Relaxed structures: BiVO4

Biaxial strain was applied to BiVO4 in the (001) plane. Positive strain is tensile. The atoms and the rest of the lattice relaxed, so that the only stress is the imposed one.

BiVO4 (I41/amd), relaxed in vdW-DF-cx (SIESTA):
{"group": "I4_1/amd", "origin": 2, "cell": {"a": 7.38, "c": 6.476}, "sites": [["Bi", "4b", 0, 0.25, 0.375], ["O", "16h", 0, 0.0694, 0.706], ["V", "4a", 0, 0.25, 0.875]]}

BiVO4 (I41/amd), +0.75% biaxial strain in the (001) plane, relaxed in HSE06 (our DFT code):
{"group": "I4_1/amd", "origin": 2, "cell": {"a": 7.366, "c": 6.381}, "sites": [["Bi", "4b", 0, 0.25, 0.375], ["O", "16h", 0, 0.0712, 0.706], ["V", "4a", 0, 0.25, 0.875]]}

BiVO4 (I41/amd), +0.75% biaxial strain in the (001) plane, relaxed in PBEsol (our DFT code):
{"group": "I4_1/amd", "origin": 2, "cell": {"a": 7.359, "c": 6.376}, "sites": [["Bi", "4b", 0, 0.25, 0.375], ["O", "16h", 0, 0.0696, 0.7046], ["V", "4a", 0, 0.25, 0.875]]}

BiVO4 (I41/amd), +0.75% biaxial strain in the (001) plane, relaxed in r2SCAN (our DFT code):
{"group": "I4_1/amd", "origin": 2, "cell": {"a": 7.358, "c": 6.412}, "sites": [["Bi", "4b", 0, 0.25, 0.375], ["O", "16h", 0, 0.0697, 0.7055], ["V", "4a", 0, 0.25, 0.875]]}

BiVO4 (I41/amd), +0.75% biaxial strain in the (001) plane, relaxed in LDA (VASP):
{"group": "I4_1/amd", "origin": 2, "cell": {"a": 7.296, "c": 6.347}, "sites": [["Bi", "4b", 0, 0.25, 0.375], ["O", "16h", 0, 0.0686, 0.703], ["V", "4a", 0, 0.25, 0.875]]}

BiVO4 (I41/amd), +0.75% biaxial strain in the (001) plane, relaxed in HISS (our DFT code):
{"group": "I4_1/amd", "origin": 2, "cell": {"a": 7.317, "c": 6.37}, "sites": [["Bi", "4b", 0, 0.25, 0.375], ["O", "16h", 0, 0.0712, 0.7066], ["V", "4a", 0, 0.25, 0.875]]}

BiVO4 (I41/amd), +0.75% biaxial strain in the (001) plane, relaxed in vdW-DF-cx (SIESTA):
{"group": "I4_1/amd", "origin": 2, "cell": {"a": 7.435, "c": 6.447}, "sites": [["Bi", "4b", 0, 0.25, 0.375], ["O", "16h", 0, 0.0701, 0.7057], ["V", "4a", 0, 0.25, 0.875]]}

BiVO4 (I41/amd), +1.5% biaxial strain in the (001) plane, relaxed in HSE06 (our DFT code):
{"group": "I4_1/amd", "origin": 2, "cell": {"a": 7.421, "c": 6.354}, "sites": [["Bi", "4b", 0, 0.25, 0.375], ["O", "16h", 0, 0.0721, 0.7055], ["V", "4a", 0, 0.25, 0.875]]}

BiVO4 (I41/amd), +1.5% biaxial strain in the (001) plane, relaxed in PBEsol (our DFT code):
{"group": "I4_1/amd", "origin": 2, "cell": {"a": 7.413, "c": 6.349}, "sites": [["Bi", "4b", 0, 0.25, 0.375], ["O", "16h", 0, 0.0705, 0.7042], ["V", "4a", 0, 0.25, 0.875]]}

BiVO4 (I41/amd), +1.5% biaxial strain in the (001) plane, relaxed in r2SCAN (our DFT code):
{"group": "I4_1/amd", "origin": 2, "cell": {"a": 7.413, "c": 6.384}, "sites": [["Bi", "4b", 0, 0.25, 0.375], ["O", "16h", 0, 0.0706, 0.7051], ["V", "4a", 0, 0.25, 0.875]]}

BiVO4 (I41/amd), +1.5% biaxial strain in the (001) plane, relaxed in LDA (VASP):
{"group": "I4_1/amd", "origin": 2, "cell": {"a": 7.351, "c": 6.32}, "sites": [["Bi", "4b", 0, 0.25, 0.375], ["O", "16h", 0, 0.0693, 0.7028], ["V", "4a", 0, 0.25, 0.875]]}

BiVO4 (I41/amd), +1.5% biaxial strain in the (001) plane, relaxed in HISS (our DFT code):
{"group": "I4_1/amd", "origin": 2, "cell": {"a": 7.371, "c": 6.343}, "sites": [["Bi", "4b", 0, 0.25, 0.375], ["O", "16h", 0, 0.0721, 0.7061], ["V", "4a", 0, 0.25, 0.875]]}

BiVO4 (I41/amd), +1.5% biaxial strain in the (001) plane, relaxed in vdW-DF-cx (SIESTA):
{"group": "I4_1/amd", "origin": 2, "cell": {"a": 7.491, "c": 6.419}, "sites": [["Bi", "4b", 0, 0.25, 0.375], ["O", "16h", 0, 0.0708, 0.7055], ["V", "4a", 0, 0.25, 0.875]]}

BiVO4 (I41/amd), +2.25% biaxial strain in the (001) plane, relaxed in HSE06 (our DFT code):
{"group": "I4_1/amd", "origin": 2, "cell": {"a": 7.475, "c": 6.328}, "sites": [["Bi", "4b", 0, 0.25, 0.375], ["O", "16h", 0, 0.0731, 0.705], ["V", "4a", 0, 0.25, 0.875]]}

BiVO4 (I41/amd), +2.25% biaxial strain in the (001) plane, relaxed in PBEsol (our DFT code):
{"group": "I4_1/amd", "origin": 2, "cell": {"a": 7.468, "c": 6.323}, "sites": [["Bi", "4b", 0, 0.25, 0.375], ["O", "16h", 0, 0.0714, 0.7038], ["V", "4a", 0, 0.25, 0.875]]}

BiVO4 (I41/amd), +2.25% biaxial strain in the (001) plane, relaxed in r2SCAN (our DFT code):
{"group": "I4_1/amd", "origin": 2, "cell": {"a": 7.468, "c": 6.358}, "sites": [["Bi", "4b", 0, 0.25, 0.375], ["O", "16h", 0, 0.0715, 0.7047], ["V", "4a", 0, 0.25, 0.875]]}

BiVO4 (I41/amd), +2.25% biaxial strain in the (001) plane, relaxed in LDA (VASP):
{"group": "I4_1/amd", "origin": 2, "cell": {"a": 7.405, "c": 6.294}, "sites": [["Bi", "4b", 0, 0.25, 0.375], ["O", "16h", 0, 0.0701, 0.7025], ["V", "4a", 0, 0.25, 0.875]]}

BiVO4 (I41/amd), +2.25% biaxial strain in the (001) plane, relaxed in HISS (our DFT code):
{"group": "I4_1/amd", "origin": 2, "cell": {"a": 7.426, "c": 6.317}, "sites": [["Bi", "4b", 0, 0.25, 0.375], ["O", "16h", 0, 0.0731, 0.7056], ["V", "4a", 0, 0.25, 0.875]]}

BiVO4 (I41/amd), +2.25% biaxial strain in the (001) plane, relaxed in vdW-DF-cx (SIESTA):
{"group": "I4_1/amd", "origin": 2, "cell": {"a": 7.546, "c": 6.394}, "sites": [["Bi", "4b", 0, 0.25, 0.375], ["O", "16h", 0, 0.0716, 0.7051], ["V", "4a", 0, 0.25, 0.875]]}

BiVO4 (I41/amd), +2.25% biaxial strain in the (001) plane, other dimensions held, relaxed in HSE06 (our DFT code):
{"group": "I4_1/amd", "origin": 2, "cell": {"a": 7.475, "c": 6.41}, "sites": [["Bi", "4b", 0, 0.25, 0.375], ["O", "16h", 0, 0.0734, 0.7058], ["V", "4a", 0, 0.25, 0.875]]}

BiVO4 (I41/amd), +2.25% biaxial strain in the (001) plane, other dimensions held, relaxed in PBEsol (our DFT code):
{"group": "I4_1/amd", "origin": 2, "cell": {"a": 7.468, "c": 6.405}, "sites": [["Bi", "4b", 0, 0.25, 0.375], ["O", "16h", 0, 0.0717, 0.7045], ["V", "4a", 0, 0.25, 0.875]]}

BiVO4 (I41/amd), +2.25% biaxial strain in the (001) plane, other dimensions held, relaxed in r2SCAN (our DFT code):
{"group": "I4_1/amd", "origin": 2, "cell": {"a": 7.468, "c": 6.442}, "sites": [["Bi", "4b", 0, 0.25, 0.375], ["O", "16h", 0, 0.0718, 0.7054], ["V", "4a", 0, 0.25, 0.875]]}

BiVO4 (I41/amd), +2.25% biaxial strain in the (001) plane, other dimensions held, relaxed in LDA (VASP):
{"group": "I4_1/amd", "origin": 2, "cell": {"a": 7.405, "c": 6.377}, "sites": [["Bi", "4b", 0, 0.25, 0.375], ["O", "16h", 0, 0.0706, 0.7031], ["V", "4a", 0, 0.25, 0.875]]}

BiVO4 (I41/amd), +2.25% biaxial strain in the (001) plane, other dimensions held, relaxed in HISS (our DFT code):
{"group": "I4_1/amd", "origin": 2, "cell": {"a": 7.426, "c": 6.399}, "sites": [["Bi", "4b", 0, 0.25, 0.375], ["O", "16h", 0, 0.0734, 0.7064], ["V", "4a", 0, 0.25, 0.875]]}

BiVO4 (I41/amd), +2.25% biaxial strain in the (001) plane, other dimensions held, relaxed in vdW-DF-cx (SIESTA):
{"group": "I4_1/amd", "origin": 2, "cell": {"a": 7.546, "c": 6.476}, "sites": [["Bi", "4b", 0, 0.25, 0.375], ["O", "16h", 0, 0.0721, 0.7057], ["V", "4a", 0, 0.25, 0.875]]}
